Relaxed structures: HfSnS4

In HfSnS4, one Hf atom in 4 was replaced by Sc, Zr or In. All runs used one cell of 24 atoms, in which the atoms and the lattice relaxed.

HfSnS4 (P3m1), relaxed in r2SCAN+D3(BJ) (VASP):
{"group": "P3m1", "cell": {"a": 3.639, "c": 11.888}, "sites": [["Hf", "1b", "1/3", "2/3", 0.1263], ["S", "1a", 0, 0, 0.0064], ["S", "1a", 0, 0, 0.5002], ["S", "1b", "1/3", "2/3", 0.7472], ["S", "1c", "2/3", "1/3", 0.2461], ["Sn", "1c", "2/3", "1/3", 0.6237]]}

Sc substituting for Hf in HfSnS4 (P3m1), 1 in 4, relaxed in r2SCAN+D3(BJ) (VASP):
{"group": "P3m1", "cell": {"a": 7.303, "c": 11.617}, "sites": [["Hf", "3d", 0, 0.5, 0.8738], ["S", "1a", 0, 0, 0.2501], ["S", "1b", "1/3", "2/3", 0.7508], ["S", "1c", "2/3", "1/3", 0.5021], ["S", "1c", "2/3", "1/3", 0.997], ["S", "3d", 0.1667, 0.3334, 0.5021], ["S", "3d", 0.1692, 0.3385, 0.9955], ["S", "3d", 0.3385, 0.1692, 0.7524], ["S", "3d", 0.5, 0, 0.2502], ["Sc", "1a", 0, 0, 0.874], ["Sn", "1b", "1/3", "2/3", 0.3759], ["Sn", "3d", 0.3332, 0.1666, 0.376]]}

Sc substituting for Hf in HfSnS4 (P3m1), 1 in 4, relaxed in rev-vdW-DF2 (VASP):
{"group": "P3m1", "cell": {"a": 7.322, "c": 11.549}, "sites": [["Hf", "3d", 0, 0.5, 0.8739], ["S", "1a", 0, 0, 0.2468], ["S", "1b", "1/3", "2/3", 0.7491], ["S", "1c", "2/3", "1/3", 0.5053], ["S", "1c", "2/3", "1/3", 0.9989], ["S", "3d", 0.1667, 0.3334, 0.5052], ["S", "3d", 0.1689, 0.3378, 0.9972], ["S", "3d", 0.3376, 0.1688, 0.751], ["S", "3d", 0.5, 0, 0.2469], ["Sc", "1a", 0, 0, 0.8742], ["Sn", "1b", "1/3", "2/3", 0.3757], ["Sn", "3d", 0.3333, 0.1666, 0.3758]]}

Zr substituting for Hf in HfSnS4 (P3m1), 1 in 4, relaxed in r2SCAN+D3(BJ) (VASP):
{"group": "P3m1", "cell": {"a": 7.291, "c": 11.876}, "sites": [["Hf", "3d", 0.5, 0, 0.8735], ["S", "1a", 0, 0, 0.253], ["S", "1b", "1/3", "2/3", 0.7537], ["S", "1c", "2/3", "1/3", 0.4998], ["S", "1c", "2/3", "1/3", 0.9935], ["S", "3d", 0.0001, 0.5, 0.253], ["S", "3d", 0.1666, 0.3333, 0.4999], ["S", "3d", 0.1683, 0.3366, 0.994], ["S", "3d", 0.3365, 0.1682, 0.7531], ["Sn", "1b", "1/3", "2/3", 0.3765], ["Sn", "3d", 0.3333, 0.1667, 0.3764], ["Zr", "1a", 0, 0, 0.8736]]}

Zr substituting for Hf in HfSnS4 (P3m1), 1 in 4, relaxed in rev-vdW-DF2 (VASP):
{"group": "P3m1", "cell": {"a": 7.308, "c": 11.809}, "sites": [["Hf", "3d", 0.5, 0, 0.8734], ["S", "1a", 0, 0, 0.25], ["S", "1b", "1/3", "2/3", 0.7518], ["S", "1c", "2/3", "1/3", 0.5031], ["S", "1c", "2/3", "1/3", 0.9951], ["S", "3d", 0.0001, 0.5, 0.2501], ["S", "3d", 0.1666, 0.3332, 0.5031], ["S", "3d", 0.1681, 0.3362, 0.9956], ["S", "3d", 0.336, 0.168, 0.7514], ["Sn", "1b", "1/3", "2/3", 0.3766], ["Sn", "3d", 0.3333, 0.1667, 0.3765], ["Zr", "1a", 0, 0, 0.8734]]}

In substituting for Hf in HfSnS4 (P3m1), 1 in 4, relaxed in r2SCAN+D3(BJ) (VASP):
{"group": "P3m1", "cell": {"a": 7.321, "c": 11.652}, "sites": [["Hf", "3d", 0.5001, 0.0002, 0.8737], ["In", "1a", 0, 0, 0.8765], ["S", "1a", 0, 0, 0.2502], ["S", "1b", "1/3", "2/3", 0.7511], ["S", "1c", "2/3", "1/3", 0.501], ["S", "1c", "2/3", "1/3", 0.9965], ["S", "3d", 0.1668, 0.3337, 0.5009], ["S", "3d", 0.1723, 0.3447, 0.9981], ["S", "3d", 0.3425, 0.1712, 0.751], ["S", "3d", 0.5002, 0.0004, 0.2505], ["Sn", "1b", "1/3", "2/3", 0.3753], ["Sn", "3d", 0.3332, 0.1666, 0.3757]]}

In substituting for Hf in HfSnS4 (P3m1), 1 in 4, relaxed in rev-vdW-DF2 (VASP):
{"group": "P3m1", "cell": {"a": 7.351, "c": 11.556}, "sites": [["Hf", "3d", 0.5001, 0.0003, 0.8735], ["In", "1a", 0, 0, 0.8773], ["S", "1a", 0, 0, 0.2466], ["S", "1b", "1/3", "2/3", 0.7492], ["S", "1c", "2/3", "1/3", 0.5043], ["S", "1c", "2/3", "1/3", 0.9984], ["S", "3d", 0.1669, 0.3337, 0.5041], ["S", "3d", 0.1731, 0.3462, 0.0004], ["S", "3d", 0.3433, 0.1717, 0.7491], ["S", "3d", 0.5003, 0.0005, 0.2471], ["Sn", "1b", "1/3", "2/3", 0.3751], ["Sn", "3d", 0.3331, 0.1666, 0.3755]]}
